Trigonal YLuC3N6 from first principles

This crystal was derived from Lu2C3N6 (R32) by replacing 50% of the Lu by Sc in an ordered pattern, then replacing Sc by Y.

VASP relaxed the cell in HSE06, with PBE PAW potentials (C, N, Y_sv, Lu), a 520 eV cutoff, Gaussian smearing of 0.02 eV, 25% exact exchange screened at 0.2 1/Å, and energies, forces and stresses corrected to twice the k-points along each axis by r2SCAN's change. A copy was also relaxed with r2SCAN (VASP) and the machine-learned potential MACE-MPA-0.

Computing times, on virtual CPUs of a shared AMD EPYC server
Method | k-points | One run
HSE06 (VASP) | 2×2×2 | 13 min on 2 CPUs
r2SCAN (VASP) | 6×6×6 | 3.3 min on 4 CPUs
DD-RSH-CAM (VASP) | 3×3×3 | 5.3 min on 12 CPUs
MACE-MPA-0 | n/a | under 1 s on 1 CPU
One run is the wall time to compute the 11-atom cell from scratch, at fixed geometry with those k-points, plus any analysis of its bands, orbitals and charges, which differs between methods. One run of DD-RSH-CAM (VASP) leaves out the run for its permittivity. Semilocal runs correct the energies, forces and stresses of HSE06 (VASP) for a coarse k-mesh, and a single run's time leaves them out.

The formation energy's elemental references include diamond-cubic C. Optical values are for the mean permittivity over polarisations, from direct transitions, broadened by 0.1 eV or more, and lack excitons, local fields and phonons. They have a k-mesh of their own (10×10×10), which can leave them a few per cent off. For HSE06 they come from its own bands, often on a coarser mesh. The onset of absorption is not the band gap. In tests on known crystals, it was typically 23% too low in PBEsol and 8% too low in r2SCAN, but 9% too high with the hybrid HSE06. In tests on transparent crystals, the index at 589 nm was typically 11% too high in PBEsol and 6% too high in r2SCAN, and 3 or 4% off with the hybrid HSE06. The HSE06 k-mesh is coarse, which can put its gap about 0.1 eV off.

Trigonal, R3 (No. 146, hexagonal axes), with a = 6.344 Å, c = 14.953 Å
C 9b (0.3875, 0.0449, 0.3332)
N 9b (0.3454, 0.0929, 0.2586), 9b (0.3296, 0.0988, 0.0745)
Y 3a (0, 0, 0.1747)
Lu 3a (0, 0, 0.8267)

At 0 K, MACE-MPA-0 finds no imaginary vibration at the zone centre.

Band gap (eV): HSE06 gives 4.90, r2SCAN gives 4.02
Formation energy (eV/atom): HSE06 gives −0.851, r2SCAN gives −0.948, MACE-MPA-0 gives −0.880
Volume per atom (Å³): HSE06 gives 15.79, r2SCAN gives 15.69, MACE-MPA-0 gives 15.77
Onset of strong absorption (10 per μm), in eV: HSE06 gives 4.98, r2SCAN gives 4.10
Reflectance at 589 nm (%): HSE06 gives 9.7, r2SCAN gives 12.0
Refractive index at 589 nm: HSE06 gives 1.90, r2SCAN gives 2.06

The hybrid DD-RSH-CAM in the program VASP disagrees on the band gap, giving 6.16 eV.